Relaxed structures: Zr2Nb3C2N3

A uniaxial stress strained Zr2Nb3C2N3 along [100]. Positive strain is tensile. Indices refer to the conventional cell of the ordered crystal (Cm). The atoms and the rest of the lattice relaxed, so that the only stress is the imposed one.

Zr2Nb3C2N3 (Cm), +1.5% uniaxial strain along [100], relaxed in PBEsol:
{"group": "Cm", "cell": {"a": 10.658, "b": 3.182, "c": 7.747, "beta": 119.94}, "sites": [["C", "2a", 0.1018, 0.5, 0.395], ["C", "2a", 0.3996, 0, 0.6015], ["N", "2a", 0.0006, 0, 0.0018], ["N", "2a", 0.1952, 0, 0.8132], ["N", "2a", 0.3028, 0.5, 0.1889], ["Nb", "2a", 0.0916, 0.5, 0.9038], ["Nb", "2a", 0.1962, 0, 0.299], ["Nb", "2a", 0.4141, 0, 0.1004], ["Zr", "2a", 0.2999, 0.5, 0.7021], ["Zr", "2a", 0.4982, 0.5, 0.4943]]}

Zr2Nb3C2N3 (Cm), +3% uniaxial strain along [100], relaxed in PBEsol:
{"group": "Cm", "cell": {"a": 10.816, "b": 3.166, "c": 7.755, "beta": 120.37}, "sites": [["C", "2a", 0.1018, 0.5, 0.3951], ["C", "2a", 0.3995, 0, 0.6013], ["N", "2a", 0.0006, 0, 0.0018], ["N", "2a", 0.195, 0, 0.8132], ["N", "2a", 0.303, 0.5, 0.1888], ["Nb", "2a", 0.0923, 0.5, 0.9044], ["Nb", "2a", 0.1958, 0, 0.2991], ["Nb", "2a", 0.4138, 0, 0.1001], ["Zr", "2a", 0.3001, 0.5, 0.7018], ["Zr", "2a", 0.4981, 0.5, 0.4944]]}

Zr2Nb3C2N3 (Cm), +4.5% uniaxial strain along [100], relaxed in PBEsol:
{"group": "Cm", "cell": {"a": 10.973, "b": 3.151, "c": 7.764, "beta": 120.81}, "sites": [["C", "2a", 0.1018, 0.5, 0.395], ["C", "2a", 0.3995, 0, 0.6011], ["N", "2a", 0.0005, 0, 0.0018], ["N", "2a", 0.1947, 0, 0.8131], ["N", "2a", 0.3033, 0.5, 0.1889], ["Nb", "2a", 0.0931, 0.5, 0.9051], ["Nb", "2a", 0.1955, 0, 0.2991], ["Nb", "2a", 0.4133, 0, 0.0999], ["Zr", "2a", 0.3003, 0.5, 0.7015], ["Zr", "2a", 0.498, 0.5, 0.4946]]}

Zr2Nb3C2N3 (Cm), +4.5% uniaxial strain along [100], other dimensions held, relaxed in PBEsol:
{"group": "Cm", "cell": {"a": 10.973, "b": 3.196, "c": 7.832, "beta": 120.64}, "sites": [["C", "2a", 0.1013, 0.5, 0.3951], ["C", "2a", 0.3998, 0, 0.6018], ["N", "2a", 0.0002, 0, 0.0012], ["N", "2a", 0.1948, 0, 0.8139], ["N", "2a", 0.3037, 0.5, 0.1883], ["Nb", "2a", 0.0929, 0.5, 0.9071], ["Nb", "2a", 0.1939, 0, 0.299], ["Nb", "2a", 0.4156, 0, 0.0992], ["Zr", "2a", 0.3006, 0.5, 0.7008], ["Zr", "2a", 0.4972, 0.5, 0.4937]]}
